Relaxed structures: AgGaSe2

Films of AgGaSe2 with (110) faces were cut to different thicknesses. Each has the bulk's composition, and bare surfaces. The in-plane lattice was held at the bulk's, and all atoms relaxed.

The (110) surface of AgGaSe2 (I-42d), 4.2 Å film, relaxed in PBEsol (GPAW):
8
Lattice="6.973 -0.0001 0 -1.9397 6.6978 0 0 0 15.2914" pbc="T T F"
Se 1.107 4.35 6.016
Se 5.746 0.851 6.745
Ga 1.812 6.263 7.214
Ag -0.827 3.606 7.439
Ag 2.66 3.606 7.853
Ga -1.674 6.263 8.078
Se 2.259 0.851 8.547
Se 4.594 4.35 9.275

The (110) surface of AgGaSe2 (I-42d), 6.3 Å film, relaxed in PBEsol (GPAW):
12
Lattice="6.973 -0.0001 0 -1.9397 6.6978 0 0 0 17.386" pbc="T T F"
Se 1.429 4.3 6.199
Se 5.802 0.708 6.653
Ag -0.644 3.224 7.228
Ga 1.747 6.38 7.203
Se 2.188 1.033 8.504
Ga 6.931 0.031 8.693
Ag 1.91 3.805 8.693
Se 4.65 4.309 8.882
Ga -0.609 3.245 10.183
Ag 1.757 6.42 10.158
Se 5.967 0.928 10.733
Se 1.301 4.129 11.187

The (110) surface of AgGaSe2 (I-42d), 8.4 Å film, relaxed in PBEsol (GPAW):
16
Lattice="6.973 -0.0001 0 -1.9397 6.6978 0 0 0 19.4805" pbc="T T F"
Se 1.389 4.363 6.051
Se 5.8 0.683 6.655
Ag -0.561 3.179 7.15
Ga 1.758 6.326 7.242
Ag 2.219 3.649 8.385
Ga 6.926 0.029 8.687
Se 2.251 0.923 8.689
Se 4.809 4.29 8.827
Se 5.779 0.941 10.653
Ga 5.956 3.378 10.794
Se 1.281 4.272 10.791
Ag 3.189 0.3 11.096
Ga 2.728 2.977 12.238
Ag -1.531 6.528 12.331
Se 4.83 4.032 12.826
Se 2.359 1.014 13.429
